Relaxed structures: Ge

In pure Ge, every Ge atom was replaced by C or Sn. Each began in the structure of Ge, and the atoms and the lattice relaxed within its symmetry.

Ge (P63/mmc), relaxed in vdW-DF2 (VASP):
{"group": "P6_3/mmc", "cell": {"a": 4.195, "c": 6.927}, "sites": [["Ge", "4f", "1/3", "2/3", 0.0627]]}

C (P63/mmc), relaxed in vdW-DF2 (VASP):
{"group": "P6_3/mmc", "cell": {"a": 2.536, "c": 4.223}, "sites": [["C", "4f", "1/3", "2/3", 0.0626]]}

Sn (P63/mmc), relaxed in vdW-DF2 (VASP):
{"group": "P6_3/mmc", "cell": {"a": 4.838, "c": 7.974}, "sites": [["Sn", "4f", "1/3", "2/3", 0.0628]]}
